Tetragonal V4GaB from first principles

V4GaB was modelled from Ta4GaB (P4/mcc) by replacing Ta by V.

We optimised the atoms and lattice with plane-wave r2SCAN in VASP, keeping the symmetry. We then ran all-electron LDA (FLEUR) on the result. For comparison we relaxed it with PBEsol (GPAW) and the machine-learned potential PET-OMAD-S.

Computing times, on virtual CPUs of a shared Intel Xeon server
Method | k-points | One run
r2SCAN (VASP) | 5×5×6 | not given
r2SCAN (GPAW) | 5×5×6 | 2.6 min on 6 CPUs
PBEsol (GPAW) | 5×5×6 | 2.8 min on 2 CPUs
LDA (FLEUR) | 5×5×6 | not given
rSCAN (VASP) | 5×5×6 | not given
v2-sregTM (VASP) | 5×5×6 | not given
PET-OMAD-S | n/a | under 1 s on 1 CPU
One run is the wall time to compute the 12-atom cell from scratch, at fixed geometry with those k-points, plus any analysis of its bands, orbitals and charges, which differs between methods.

A machine-learned potential finds that this structure, once disturbed, distorts and gains at least 9 meV per atom. The density of states is a broadened average over interpolated bands, and can be 20% or more from the value at the Fermi level itself.

The crystal is tetragonal (P4/mcc). Its primitive cell in fractional coordinates:
a, b, c = 5.575, 5.575, 4.697 Å; α, β, γ = 90°, 90°, 90°
B 0.5 0.5 0.25
B 0.5 0.5 0.75
Ga 0 0 0.25
Ga 0 0 0.75
V 0.1831 0.3693 0
V 0.8169 0.6307 0
V 0.6307 0.1831 0
V 0.3693 0.8169 0
V 0.1831 0.6307 0.5
V 0.8169 0.3693 0.5
V 0.6307 0.8169 0.5
V 0.3693 0.1831 0.5

At 0 K, PET-OMAD-S finds it unstable, with imaginary vibration at the zone centre (down to 118i cm⁻¹).

Method | Formation energy (eV/atom) | Volume per atom (Å³) | Bulk modulus (GPa) | Density of states within 0.4 eV of E_F (states/eV per atom)
r2SCAN | −0.376 | 12.16 | n/a | 0.62
PBEsol | −0.341 | 12.06 | n/a | 0.67
PET-OMAD-S | −0.356 | 11.94 | 188 | n/a
LDA | n/a | n/a | n/a | 0.69

It has no band gap in r2SCAN, and the states at the Fermi level are mainly V d.